Relaxed structures: TaNb5C3

One point defect at a time was put into TaNb5C3: Nb-on-Ta antisite; Ta interstitial. The perfect cell has 36 atoms. Its lattice was held, and the atoms relaxed.

TaNb5C3 (R3), relaxed in r2SCAN+SOC:
{"group": "R3", "cell": {"a": 5.42, "c": 14.927}, "sites": [["C", "9b", 0.0017, 0.335, 0.3331], ["Nb", "3a", 0, 0, 0.2497], ["Nb", "3a", 0, 0, 0.9166], ["Nb", "9b", 0.0014, 0.6675, 0.0837], ["Ta", "3a", 0, 0, 0.5833]]}

A neutral Nb-on-Ta antisite in TaNb5C3 (R3), 36-atom cell, relaxed in r2SCAN:
{"group": "R3", "cell": {"a": 10.842, "c": 14.924}, "sites": [["C", "9b", 0, 0.334, 0.6664], ["C", "9b", 0, 0.8334, 0.6668], ["C", "9b", 0.0009, 0.8334, 0.9998], ["C", "9b", 0.1667, 0.6676, 0.9997], ["Nb", "3a", 0, 0, 0.2496], ["Nb", "3a", 0, 0, 0.5833], ["Nb", "3a", 0, 0, 0.9165], ["Nb", "9b", 0, 0.6665, 0.4172], ["Nb", "9b", 0.0002, 0.5003, 0.9166], ["Nb", "9b", 0.0003, 0.1672, 0.7502], ["Nb", "9b", 0.0005, 0.1666, 0.4168], ["Nb", "9b", 0.1666, 0.8331, 0.5831], ["Nb", "9b", 0.167, 0.0008, 0.0837], ["Ta", "9b", 0, 0.4999, 0.5832]]}

A neutral Nb-on-Ta antisite in TaNb5C3 (R3), 36-atom cell, relaxed in PBEsol:
{"group": "R3", "cell": {"a": 10.766, "c": 14.83}, "sites": [["C", "9b", 0, 0.3339, 0.6665], ["C", "9b", 0.0001, 0.8334, 0.6668], ["C", "9b", 0.0007, 0.8333, 0.9999], ["C", "9b", 0.1667, 0.6674, 0.9998], ["Nb", "3a", 0, 0, 0.2498], ["Nb", "3a", 0, 0, 0.5834], ["Nb", "3a", 0, 0, 0.9167], ["Nb", "9b", 0, 0.6665, 0.4171], ["Nb", "9b", 0.0002, 0.5003, 0.9167], ["Nb", "9b", 0.0002, 0.1671, 0.7501], ["Nb", "9b", 0.0004, 0.1666, 0.4167], ["Nb", "9b", 0.1666, 0.8331, 0.5833], ["Nb", "9b", 0.167, 0.0007, 0.0836], ["Ta", "9b", 0, 0.4999, 0.583]]}

A neutral Nb-on-Ta antisite in TaNb5C3 (R3), 36-atom cell, relaxed in r2SCAN+SOC:
{"group": "R3", "cell": {"a": 10.84, "c": 14.927}, "sites": [["C", "9b", 0, 0.334, 0.6664], ["C", "9b", 0, 0.8334, 0.6668], ["C", "9b", 0.0009, 0.8334, 0.9998], ["C", "9b", 0.1667, 0.6676, 0.9997], ["Nb", "3a", 0, 0, 0.2496], ["Nb", "3a", 0, 0, 0.5833], ["Nb", "3a", 0, 0, 0.9165], ["Nb", "9b", 0, 0.6665, 0.4173], ["Nb", "9b", 0.0002, 0.5003, 0.9166], ["Nb", "9b", 0.0003, 0.1672, 0.7502], ["Nb", "9b", 0.0005, 0.1666, 0.4168], ["Nb", "9b", 0.1666, 0.833, 0.5831], ["Nb", "9b", 0.167, 0.0008, 0.0838], ["Ta", "9b", 0, 0.4999, 0.5832]]}

A neutral Ta interstitial in TaNb5C3 (R3), 36-atom cell, relaxed in r2SCAN:
37
Lattice="-5.421 3.1298 -4.9747 5.421 3.1298 -4.9747 0 -6.2596 -4.9747" pbc="T T T"
Nb -0.03 -0.09 -13.668
Nb 0.843 -1.589 -11.174
Nb -1.837 -0.085 -11.176
Nb 0.857 1.523 -11.193
C -3.591 -0.066 -9.963
C 1.727 -0.085 -9.958
C 1.726 -3.16 -9.861
C -3.588 -3.145 -9.866
C -0.927 -1.6 -9.911
C 4.495 -1.602 -9.916
C -0.915 1.46 -9.868
C 1.793 3.095 -9.905
Nb 2.464 1.498 -8.766
Nb -0.028 -3.128 -8.66
Nb -2.703 -1.629 -8.659
Ta -0.062 -0.063 -8.661
Nb -0.056 3.109 -8.679
Nb 2.668 -1.589 -8.635
Nb -2.743 1.493 -8.637
Nb 4.492 1.554 -7.43
Nb 0.902 -4.766 -6.224
Nb -1.836 -3.13 -6.175
Nb 0.848 -1.62 -6.177
Nb -1.787 -0.071 -6.171
Nb 0.883 1.545 -6.222
Nb -1.797 3.114 -6.201
Ta 3.508 -0.251 -6.085
Nb -4.322 1.533 -6.092
Nb 3.452 3.284 -6.09
C 4.476 1.508 -5.048
C -0.951 1.584 -4.986
C 1.799 -0.033 -4.942
C -0.915 -1.621 -4.833
Ta 0.101 -3.355 -3.799
Nb 0.078 0.17 -3.801
Ta -2.709 1.529 -3.665
Ta 2.724 1.546 -3.709

A neutral Ta interstitial in TaNb5C3 (R3), 36-atom cell, relaxed in PBEsol:
37
Lattice="-5.383 3.1079 -4.9433 5.383 3.1079 -4.9433 0 -6.2157 -4.9433" pbc="T T T"
Nb -0.03 -0.089 -13.59
Nb 0.834 -1.584 -11.102
Nb -1.817 -0.083 -11.104
Nb 0.851 1.512 -11.117
C -0.921 -1.591 -9.85
C 4.463 -1.591 -9.853
C -3.559 -0.066 -9.904
C 1.713 -0.09 -9.9
C -3.561 -3.117 -9.802
C 1.706 -3.137 -9.796
C -0.905 1.445 -9.802
C 1.779 3.07 -9.844
Nb 2.445 1.482 -8.711
Nb -0.035 -3.108 -8.607
Nb -2.682 -1.613 -8.606
Nb 2.65 -1.577 -8.586
Ta -0.057 -0.068 -8.602
Nb -2.724 1.484 -8.588
Nb -0.056 3.087 -8.633
Nb 4.46 1.548 -7.383
Nb 0.892 -4.733 -6.179
Nb 0.88 1.534 -6.178
Nb -1.789 3.096 -6.161
Nb -1.822 -3.108 -6.128
Nb 0.841 -1.609 -6.13
Ta 3.486 -0.254 -6.053
Nb -1.776 -0.07 -6.125
Nb -4.29 1.526 -6.054
Nb 3.421 3.261 -6.05
C 4.448 1.5 -5.029
C -0.945 1.578 -4.96
C 1.785 -0.035 -4.912
C -0.91 -1.606 -4.791
Ta 0.106 -3.331 -3.769
Nb 0.076 0.174 -3.778
Ta 2.707 1.534 -3.688
Ta -2.69 1.516 -3.642

A neutral Ta interstitial in TaNb5C3 (R3), 36-atom cell, relaxed in r2SCAN+SOC:
37
Lattice="-5.4198 3.1291 -4.9756 5.4198 3.1291 -4.9756 0 -6.2583 -4.9756" pbc="T T T"
Nb -0.03 -0.089 -13.67
Nb 0.843 -1.589 -11.176
Nb -1.836 -0.085 -11.178
Nb 0.856 1.523 -11.195
C -3.591 -0.066 -9.965
C 1.726 -0.084 -9.959
C 1.726 -3.159 -9.863
C -3.588 -3.145 -9.868
C -0.926 -1.599 -9.913
C 4.495 -1.601 -9.917
C -0.915 1.46 -9.869
C 1.793 3.095 -9.907
Nb 2.462 1.499 -8.768
Nb -0.028 -3.128 -8.662
Nb -2.702 -1.629 -8.66
Ta -0.061 -0.063 -8.663
Nb -0.057 3.108 -8.68
Nb 2.668 -1.588 -8.637
Nb -2.743 1.493 -8.638
Nb 4.49 1.552 -7.431
Nb 0.902 -4.765 -6.225
Nb -1.835 -3.129 -6.176
Nb 0.848 -1.619 -6.178
Nb -1.787 -0.071 -6.173
Nb 0.883 1.545 -6.223
Nb -1.797 3.113 -6.202
Ta 3.507 -0.251 -6.085
Nb -4.322 1.533 -6.093
Nb 3.452 3.284 -6.091
C 4.474 1.508 -5.048
C -0.95 1.583 -4.987
C 1.799 -0.034 -4.942
C -0.915 -1.621 -4.833
Ta 0.102 -3.354 -3.8
Nb 0.078 0.168 -3.802
Ta -2.708 1.529 -3.666
Ta 2.723 1.545 -3.71
